Relaxed structures: CaCrO4

Films of CaCrO4 with (110) faces were cut to different thicknesses. Each has the bulk's composition, and bare surfaces. The in-plane lattice was held at the bulk's, and all atoms relaxed.

CaCrO4 (I41/amd), relaxed in WC (SIESTA):
{"group": "I4_1/amd", "origin": 2, "cell": {"a": 7.235, "c": 6.238}, "sites": [["Ca", "4b", 0, 0.25, 0.375], ["Cr", "4a", 0, 0.25, 0.875], ["O", "16h", 0, 0.0692, 0.7137]]}

The (110) surface of CaCrO4 (I41/amd), 5.2 Å film, relaxed in PBE (VASP) (doubtful):
12
Lattice="6.0734 0 0 -2.7909 5.3941 0 0 0 17.4534" pbc="T T F"
O 1.262 0.523 6.426
O 2.02 4.872 6.426
Cr 0 0 7.331
Ca 1.641 2.697 7.611
O -0.363 1.365 8.257
O 3.646 4.029 8.257
O 2.674 1.365 9.196
O 0.609 4.029 9.196
Ca -1.395 2.697 9.843
Cr 3.037 0 10.123
O 4.299 0.523 11.028
O -1.016 4.872 11.028

The (110) surface of CaCrO4 (I41/amd), 5.2 Å film, relaxed in WC (SIESTA) (doubtful):
12
Lattice="5.9913 0.0049 0 -2.7489 5.3235 0 0 0 17.4534" pbc="T T F"
O 1.262 0.505 6.459
O 1.98 4.824 6.459
Cr 0 0 7.364
Ca 1.621 2.664 7.598
O -0.35 1.366 8.28
O 3.592 3.963 8.28
O 2.646 1.368 9.174
O 0.597 3.96 9.174
Ca -1.374 2.662 9.856
Cr 2.996 0.002 10.09
O 4.258 0.507 10.994
O -1.015 4.821 10.994

The (110) surface of CaCrO4 (I41/amd), 7.8 Å film, relaxed in PBE (VASP) (doubtful):
18
Lattice="6.0734 0 0 -2.7909 5.3941 0 0 0 20.0476" pbc="T T F"
O 1.267 0.523 6.462
O 2.015 4.871 6.462
Cr 0 0 7.37
Ca 1.641 2.697 7.554
O -0.35 1.359 8.302
O 3.633 4.036 8.302
O 2.76 1.345 9.1
O 0.523 4.049 9.1
Cr 3.037 0 10.024
Ca -1.395 2.697 10.024
O 4.358 0.372 10.948
O -1.076 5.022 10.948
O 0.274 2.384 11.746
O 3.009 3.01 11.746
Ca 0 0 12.493
Cr 1.641 2.697 12.677
O 1.759 1.331 13.586
O 1.524 4.063 13.586

The (110) surface of CaCrO4 (I41/amd), 7.8 Å film, relaxed in WC (SIESTA) (doubtful):
18
Lattice="5.9913 0.0049 0 -2.7489 5.3235 0 0 0 20.0476" pbc="T T F"
O 1.268 0.503 6.511
O 1.975 4.825 6.511
Cr 0 0 7.418
Ca 1.621 2.664 7.573
O -0.336 1.36 8.339
O 3.579 3.968 8.339
O 2.722 1.343 9.104
O 0.52 3.986 9.104
Cr 2.996 0.002 10.024
Ca -1.374 2.662 10.024
O 4.312 0.376 10.944
O -1.069 4.953 10.944
O 0.259 2.338 11.709
O 2.984 2.991 11.709
Ca 0 0 12.475
Cr 1.621 2.664 12.63
O 1.757 1.307 13.537
O 1.486 4.021 13.537

The (110) surface of CaCrO4 (I41/amd), 10.4 Å film, relaxed in PBE (VASP) (doubtful):
24
Lattice="6.0734 0 0 -2.7909 5.3941 0 0 0 22.6417" pbc="T T F"
O 1.267 0.525 6.449
O 2.016 4.87 6.449
Cr 0 0 7.356
Ca 1.641 2.697 7.566
O -0.354 1.36 8.286
O 3.636 4.034 8.286
O 2.751 1.348 9.119
O 0.532 4.046 9.119
Cr 3.037 0 10.047
Ca -1.395 2.697 9.972
O 4.347 0.386 10.976
O -1.065 5.008 10.976
O 0.331 2.311 11.666
O 2.952 3.083 11.666
Cr 1.641 2.697 12.595
Ca 0 0 12.67
O 1.927 1.349 13.522
O 1.355 4.045 13.522
O 5.031 1.337 14.356
O -1.749 4.057 14.356
Ca 3.037 0 15.076
Cr -1.395 2.697 15.286
O 3.411 2.172 16.192
O -0.129 3.222 16.192

The (110) surface of CaCrO4 (I41/amd), 10.4 Å film, relaxed in WC (SIESTA) (doubtful):
24
Lattice="5.9913 0.0049 0 -2.7489 5.3235 0 0 0 22.6417" pbc="T T F"
O 1.267 0.506 6.519
O 1.976 4.822 6.519
Cr 0 0 7.424
Ca 1.621 2.664 7.603
O -0.34 1.36 8.344
O 3.583 3.968 8.344
O 2.713 1.346 9.143
O 0.53 3.983 9.143
Ca -1.374 2.662 10.002
Cr 2.996 0.002 10.065
O 4.301 0.389 10.991
O -1.059 4.94 10.991
O 0.316 2.278 11.651
O 2.927 3.051 11.651
Ca 0 0 12.64
Cr 1.621 2.664 12.576
O 1.904 1.321 13.498
O 1.338 4.008 13.498
O 4.957 1.306 14.298
O -1.715 4.022 14.298
Ca 2.996 0.002 15.039
Cr -1.374 2.662 15.218
O 3.35 2.161 16.123
O -0.108 3.168 16.123
